Relaxed structures: CoPt4

In CoPt4, a fraction x of the Co atoms was replaced by Ir. Every composition used one cell of 10 atoms with 2 of these sites, and the atoms and the lattice relaxed.

CoPt4 (I4/m), spin-polarized, relaxed in rVV10 (VASP):
{"group": "I4/m", "cell": {"a": 6.253, "c": 3.945}, "sites": [["Co", "2a", 0, 0, 0], ["Pt", "8h", 0.1036, 0.2967, 0.5]]}

CoPt4 (I4/m), spin-polarized, relaxed in OFR2 (VASP):
{"group": "I4/m", "cell": {"a": 6.11, "c": 3.851}, "sites": [["Co", "2a", 0, 0, 0], ["Pt", "8h", 0.1037, 0.2973, 0.5]]}

CoPt4 (I4/m), spin-polarized, relaxed in HSEsol (our DFT code):
{"group": "I4/m", "cell": {"a": 6.086, "c": 3.899}, "sites": [["Co", "2a", 0, 0, 0], ["Pt", "8h", 0.1044, 0.3, 0.5]]}

CoPt4 (I4/m), spin-polarized, relaxed in HSE06 (our DFT code):
{"group": "I4/m", "cell": {"a": 6.14, "c": 3.935}, "sites": [["Co", "2a", 0, 0, 0], ["Pt", "8h", 0.1046, 0.3003, 0.5]]}

CoIrPt8 (P4/m), spin-polarized, relaxed in PBEsol (our DFT code):
{"group": "P4/m", "cell": {"a": 6.129, "c": 3.877}, "sites": [["Co", "1d", 0.5, 0.5, 0.5], ["Ir", "1a", 0, 0, 0], ["Pt", "4j", 0.2045, 0.4015, 0], ["Pt", "4k", 0.1065, 0.6998, 0.5]]}

CoIrPt8 (P4/m), spin-polarized, relaxed in rVV10 (VASP):
{"group": "P4/m", "cell": {"a": 6.287, "c": 3.977}, "sites": [["Co", "1d", 0.5, 0.5, 0.5], ["Ir", "1a", 0, 0, 0], ["Pt", "4j", 0.2049, 0.402, 0], ["Pt", "4k", 0.1074, 0.6999, 0.5]]}

CoIrPt8 (P4/m), spin-polarized, relaxed in OFR2 (VASP):
{"group": "P4/m", "cell": {"a": 6.142, "c": 3.885}, "sites": [["Co", "1d", 0.5, 0.5, 0.5], ["Ir", "1a", 0, 0, 0], ["Pt", "4j", 0.2044, 0.4019, 0], ["Pt", "4k", 0.1073, 0.6997, 0.5]]}

CoIrPt8 (P4/m), spin-polarized, relaxed in HSEsol (our DFT code) (doubtful):
{"group": "P4/m", "cell": {"a": 6.119, "c": 3.869}, "sites": [["Co", "1d", 0.5, 0.5, 0.5], ["Ir", "1a", 0, 0, 0], ["Pt", "4j", 0.2026, 0.4001, 0], ["Pt", "4k", 0.1066, 0.6999, 0.5]]}

CoIrPt8 (P4/m), spin-polarized, relaxed in HSE06 (our DFT code) (doubtful):
{"group": "P4/m", "cell": {"a": 6.173, "c": 3.897}, "sites": [["Co", "1d", 0.5, 0.5, 0.5], ["Ir", "1a", 0, 0, 0], ["Pt", "4j", 0.2027, 0.399, 0], ["Pt", "4k", 0.1058, 0.6999, 0.5]]}

IrPt4 (I4/m), relaxed in rVV10 (VASP):
{"group": "I4/m", "cell": {"a": 6.334, "c": 3.99}, "sites": [["Ir", "2a", 0, 0, 0], ["Pt", "8h", 0.101, 0.2977, 0.5]]}

IrPt4 (I4/m), relaxed in OFR2 (VASP):
{"group": "I4/m", "cell": {"a": 6.185, "c": 3.898}, "sites": [["Ir", "2a", 0, 0, 0], ["Pt", "8h", 0.101, 0.2978, 0.5]]}

IrPt4 (I4/m), relaxed in HSEsol (our DFT code):
{"group": "I4/m", "cell": {"a": 6.125, "c": 3.883}, "sites": [["Ir", "2a", 0, 0, 0], ["Pt", "8h", 0.1008, 0.2974, 0.5]]}
